Relaxed structures: LaFe4P12

Biaxial strain was applied to LaFe4P12 in the (001) plane. Positive strain is tensile. The atoms and the rest of the lattice relaxed, so that the only stress is the imposed one.

LaFe4P12 (Im-3), relaxed in MS2 (VASP):
{"group": "Im-3", "cell": {"a": 7.783}, "sites": [["Fe", "8c", 0.25, 0.25, 0.25], ["La", "2a", 0, 0, 0], ["P", "24g", 0, 0.3556, 0.1481]]}

LaFe4P12 (Im-3), -1% biaxial strain in the (001) plane, relaxed in PBEsol (VASP):
{"group": "Immm", "cell": {"a": 7.665, "b": 7.665, "c": 7.779}, "sites": [["Fe", "8k", 0.25, 0.25, 0.25], ["La", "2a", 0, 0, 0], ["P", "8l", 0, 0.3527, 0.153], ["P", "8m", 0.1532, 0, 0.3536], ["P", "8n", 0.1476, 0.3459, 0.5]]}

LaFe4P12 (Im-3), -0.5% biaxial strain in the (001) plane, relaxed in PBEsol (VASP):
{"group": "Immm", "cell": {"a": 7.704, "b": 7.704, "c": 7.761}, "sites": [["Fe", "8k", 0.25, 0.25, 0.25], ["La", "2a", 0, 0, 0], ["P", "8l", 0, 0.3528, 0.1532], ["P", "8m", 0.1533, 0, 0.3532], ["P", "8n", 0.1474, 0.3463, 0.5]]}

LaFe4P12 (Im-3), +0.5% biaxial strain in the (001) plane, relaxed in PBEsol (VASP):
{"group": "Immm", "cell": {"a": 7.725, "b": 7.781, "c": 7.781}, "sites": [["Fe", "8k", 0.25, 0.25, 0.25], ["La", "2a", 0, 0, 0], ["P", "8l", 0, 0.353, 0.1531], ["P", "8m", 0.1535, 0, 0.3528], ["P", "8n", 0.1476, 0.3465, 0.5]]}

LaFe4P12 (Im-3), +1% biaxial strain in the (001) plane, relaxed in PBEsol (VASP):
{"group": "Immm", "cell": {"a": 7.708, "b": 7.82, "c": 7.82}, "sites": [["Fe", "8k", 0.25, 0.25, 0.25], ["La", "2a", 0, 0, 0], ["P", "8l", 0, 0.3532, 0.1527], ["P", "8m", 0.1537, 0, 0.3529], ["P", "8n", 0.1479, 0.3464, 0.5]]}

LaFe4P12 (Im-3), +1% biaxial strain in the (001) plane, relaxed in MS2 (VASP):
{"group": "Immm", "cell": {"a": 7.752, "b": 7.863, "c": 7.863}, "sites": [["Fe", "8k", 0.25, 0.25, 0.25], ["La", "2a", 0, 0, 0], ["P", "8l", 0, 0.3561, 0.1471], ["P", "8m", 0.1483, 0, 0.3559], ["P", "8n", 0.1451, 0.3521, 0.5]]}

LaFe4P12 (Im-3), +1% biaxial strain in the (001) plane, other dimensions held, relaxed in PBEsol (VASP):
{"group": "Immm", "cell": {"a": 7.743, "b": 7.82, "c": 7.82}, "sites": [["Fe", "8k", 0.25, 0.25, 0.25], ["La", "2a", 0, 0, 0], ["P", "8l", 0, 0.353, 0.1529], ["P", "8m", 0.1535, 0, 0.3528], ["P", "8n", 0.1477, 0.3465, 0.5]]}
